Al2SnO5 (Pnnm)

Al2SnO5 was built from Al2SiO5 (Pnnm) by replacing Si by Sn.

Method
VASP relaxed the cell in HSE06, with PBE PAW potentials (O, Al, Sn_d), a 520 eV cutoff, Gaussian smearing of 0.02 eV, 25% exact exchange screened at 0.2 1/Å, and energies, forces and stresses corrected to twice the k-points along each axis by r2SCAN's change. A copy was also relaxed with r2SCAN (VASP) and the machine-learned potential SevenNet-0+D3(BJ).

Computing times, on virtual CPUs of a shared Intel Xeon server
Method | k-points | One run
HSE06 (VASP) | 2×2×2 | 27 min on 16 CPUs
r2SCAN (VASP) | 3×3×4 | 4.4 min on 8 CPUs
SCAN (VASP) | 3×3×4 | 8.3 min on 4 CPUs
TASK (VASP) | 3×3×4 | 8.2 min on 4 CPUs
DD-PBE0 (VASP) | 2×2×2 | 16 min on 16 CPUs
SevenNet-0+D3(BJ) | n/a | 1.2 s on 1 CPU
One run is the wall time to compute the 32-atom cell from scratch, at fixed geometry with those k-points, plus any analysis of its bands, orbitals and charges, which differs between methods. One run of DD-PBE0 (VASP) leaves out the run for its permittivity. Semilocal runs correct the energies, forces and stresses of HSE06 (VASP) for a coarse k-mesh, and a single run's time leaves them out.

A machine-learned potential finds that this structure, once disturbed, distorts and gains at least 30 meV per atom. The HSE06 k-mesh is coarse, which can put its gap about 0.1 eV off.

Properties
Method | Band gap (eV) | Formation energy (eV/atom) | Volume per atom (Å³) | Harmonic-mean electron mass (m_e)
HSE06 | 4.43 | −2.449 | 12.49 | n/a
r2SCAN | 3.21 | −2.594 | 12.51 | 0.390
SevenNet-0+D3(BJ) | n/a | −2.413 | 12.62 | n/a

In HSE06 the gap is direct; the valence edge is mainly O p; the conduction edge is mainly O s and Sn s. The hybrid DD-PBE0 in the program VASP disagrees on the band gap, giving 5.71 eV. The force field rigid-ion Morse has no result, as it relaxes the crystal to another structure.

Stability
At 0 K, SevenNet-0+D3(BJ) finds it unstable, with imaginary vibration at the zone centre (down to 119i cm⁻¹).

Structure
data_Al2SnO5
_symmetry_space_group_name_H-M 'Pnnm'
_symmetry_Int_Tables_number 58
_cell_length_a 8.054
_cell_length_b 8.449
_cell_length_c 5.876
_cell_angle_alpha 90
_cell_angle_beta 90
_cell_angle_gamma 90
loop_
_atom_site_label
_atom_site_fract_x
_atom_site_fract_y
_atom_site_fract_z
O1 0.0564 0.1411 0
O2 0.0896 0.5945 0
O3 0.5587 0.3674 0
O4 0.2712 0.3953 0.233
Al1 0 0 0.2506
Al2 0.1291 0.3736 0
Sn1 0.7579 0.2356 0